Relaxed structures: InGaN2

In InGaN2, one N atom in 14 (next to 1 Ga and 3 In) was replaced by C, O or Se. All runs used one cell of 28 atoms, in which the atoms and the lattice relaxed.

C substituting for N (next to 1 Ga and 3 In) in InGaN2 (R3m), 1 in 14, spin-polarized, relaxed in PBE (Quantum ESPRESSO):
{"group": "R3", "cell": {"a": 8.963, "c": 16.825}, "sites": [["C", "3a", 0, 0, 0.0447], ["Ga", "3a", 0, 0, 0.9285], ["Ga", "9b", 0.0486, 0.2387, 0.5964], ["Ga", "9b", 0.1431, 0.7146, 0.9294], ["In", "3a", 0, 0, 0.4302], ["In", "9b", 0.0472, 0.2377, 0.0971], ["In", "9b", 0.1414, 0.7139, 0.4287], ["N", "3a", 0, 0, 0.5602], ["N", "9b", 0.0471, 0.2371, 0.7125], ["N", "9b", 0.0478, 0.2397, 0.2275], ["N", "9b", 0.1409, 0.7144, 0.5583], ["N", "9b", 0.1445, 0.7149, 0.0456]]}

O substituting for N (next to 1 Ga and 3 In) in InGaN2 (R3m), 1 in 14, relaxed in PBE (Quantum ESPRESSO):
{"group": "R3", "cell": {"a": 8.978, "c": 16.79}, "sites": [["Ga", "3a", 0, 0, 0.6473], ["Ga", "9b", 0.0485, 0.8099, 0.3086], ["Ga", "9b", 0.1433, 0.4288, 0.6419], ["In", "3a", 0, 0, 0.1424], ["In", "9b", 0.0483, 0.8099, 0.8091], ["In", "9b", 0.139, 0.4238, 0.1405], ["N", "3a", 0, 0, 0.0114], ["N", "9b", 0.0476, 0.8105, 0.6777], ["N", "9b", 0.0489, 0.809, 0.1924], ["N", "9b", 0.1428, 0.4267, 0.5258], ["N", "9b", 0.1442, 0.4294, 0.0112], ["O", "3a", 0, 0, 0.5277]]}

Se substituting for N (next to 1 Ga and 3 In) in InGaN2 (R3m), 1 in 14, relaxed in PBE (Quantum ESPRESSO):
{"group": "R3", "cell": {"a": 9.125, "c": 17.075}, "sites": [["Ga", "3a", 0, 0, 0.8081], ["Ga", "9b", 0.0501, 0.811, 0.4512], ["Ga", "9b", 0.1448, 0.4296, 0.7831], ["In", "3a", 0, 0, 0.285], ["In", "9b", 0.0397, 0.8014, 0.955], ["In", "9b", 0.1108, 0.3887, 0.2757], ["N", "3a", 0, 0, 0.154], ["N", "9b", 0.0454, 0.8113, 0.3361], ["N", "9b", 0.0471, 0.8061, 0.8251], ["N", "9b", 0.1408, 0.4251, 0.1505], ["N", "9b", 0.1422, 0.4345, 0.6684], ["Se", "3a", 0, 0, 0.6674]]}
